Relaxed structures: Sr2NbTiO6

In Sr2NbTiO6 at 12 GPa, every Ti atom was replaced by Zr, Sn or Pb. Each began in the structure of Sr2NbTiO6, and the atoms and the lattice relaxed at 12 GPa within its symmetry.

Sr2NbZrO6 (P4/mmm), at 12 GPa, relaxed in PBEsol (Quantum ESPRESSO):
{"group": "P4/mmm", "cell": {"a": 5.643, "c": 3.991}, "sites": [["Nb", "1d", 0.5, 0.5, 0.5], ["O", "1a", 0, 0, 0], ["O", "1c", 0.5, 0.5, 0], ["O", "4k", 0.2544, 0.2544, 0.5], ["Sr", "2f", 0, 0.5, 0], ["Zr", "1b", 0, 0, 0.5]]}

Sr2NbSnO6 (P4/mmm), at 12 GPa, relaxed in PBEsol (Quantum ESPRESSO):
{"group": "P4/mmm", "cell": {"a": 5.615, "c": 3.956}, "sites": [["Nb", "1d", 0.5, 0.5, 0.5], ["O", "1a", 0, 0, 0], ["O", "1c", 0.5, 0.5, 0], ["O", "4k", 0.2506, 0.2506, 0.5], ["Sn", "1b", 0, 0, 0.5], ["Sr", "2f", 0, 0.5, 0]]}

Sr2NbPbO6 (P4/mmm), at 12 GPa, relaxed in PBEsol (Quantum ESPRESSO):
{"group": "P4/mmm", "cell": {"a": 5.83, "c": 4.065}, "sites": [["Nb", "1d", 0.5, 0.5, 0.5], ["O", "1a", 0, 0, 0], ["O", "1c", 0.5, 0.5, 0], ["O", "4k", 0.2682, 0.2682, 0.5], ["Pb", "1b", 0, 0, 0.5], ["Sr", "2f", 0, 0.5, 0]]}
